Trigonal BaHfNCl from first principles

BaHfNCl was modelled from BaHfCCl (R3m; itself made from La2CCl by substitution) by replacing C by N.

How was it computed?
Structure relaxed by PBE in the program Quantum ESPRESSO. Relaxed separately: the machine-learned potential PET-MAD-S 1.6.

Computing times, on virtual CPUs of a shared server
Method | k-points | One run
PBE (Quantum ESPRESSO) | 12×12×12 | 1.9 min on 4 CPUs
revTPSS (VASP) | 12×12×12 | not given
PET-MAD-S 1.6 | n/a | under 1 s on 1 CPU
One run is the wall time to compute the 4-atom cell from scratch, at fixed geometry with those k-points, plus any analysis of its bands, orbitals and charges, which differs between methods.

Where are the atoms?
Trigonal, R3m (No. 160, hexagonal axes), with a = 3.584 Å, c = 22.048 Å
N 3a (0, 0, 0.5289)
Cl 3a (0, 0, 0.9793)
Ba 3a (0, 0, 0.7674)
Hf 3a (0, 0, 0.2244)

What does the calculation predict?
Band gap (eV): PBE gives 0.16
Formation energy (eV/atom): PBE gives −1.244, PET-MAD-S 1.6 gives −1.472
Volume per atom (Å³): PBE gives 20.44, PET-MAD-S 1.6 gives 19.92
Bulk modulus (GPa): PET-MAD-S 1.6 gives 63

The PBE gap is so narrow that the bands may be crossed or inverted.

What is known of its stability?
At 0 K, PET-MAD-S 1.6 finds no imaginary vibration in a supercell of 16 atoms.